Relaxed structures: Hf3ZrS8

In Hf3ZrS8, every Hf atom was replaced by Ti or V. Each began in the structure of Hf3ZrS8, and the atoms and the lattice relaxed within its symmetry.

Ti3ZrS8 (R-3m), relaxed in rev-vdW-DF2 (VASP):
{"group": "R-3m", "cell": {"a": 6.925, "c": 17.709}, "sites": [["S", "6c", 0, 0, 0.2458], ["S", "18h", 0.0135, 0.5068, 0.7519], ["Ti", "9d", 0, 0.5, 0.5], ["Zr", "3b", 0, 0, 0.5]]}

V3ZrS8 (R-3m), spin-polarized, relaxed in rev-vdW-DF2 (VASP):
{"group": "R-3m", "cell": {"a": 6.604, "c": 17.823}, "sites": [["S", "6c", 0, 0, 0.246], ["S", "18h", 0.0194, 0.5097, 0.7498], ["V", "9d", 0, 0.5, 0.5], ["Zr", "3b", 0, 0, 0.5]]}

V3ZrS8 (R-3m), held on the lattice of Hf3ZrS8, spin-polarized, relaxed in r2SCAN+D3(BJ) (VASP):
{"group": "R-3m", "cell": {"a": 7.273, "c": 17.942}, "sites": [["S", "6c", 0, 0, 0.2372], ["S", "18h", 0.0172, 0.5086, 0.7592], ["V", "9d", 0, 0.5, 0.5], ["Zr", "3b", 0, 0, 0.5]]}

V3ZrS8 (R-3m), held on the lattice of Hf3ZrS8, spin-polarized, relaxed in rev-vdW-DF2 (VASP):
{"group": "R-3m", "cell": {"a": 7.257, "c": 17.899}, "sites": [["S", "6c", 0, 0, 0.238], ["S", "18h", 0.0181, 0.509, 0.7586], ["V", "9d", 0, 0.5, 0.5], ["Zr", "3b", 0, 0, 0.5]]}
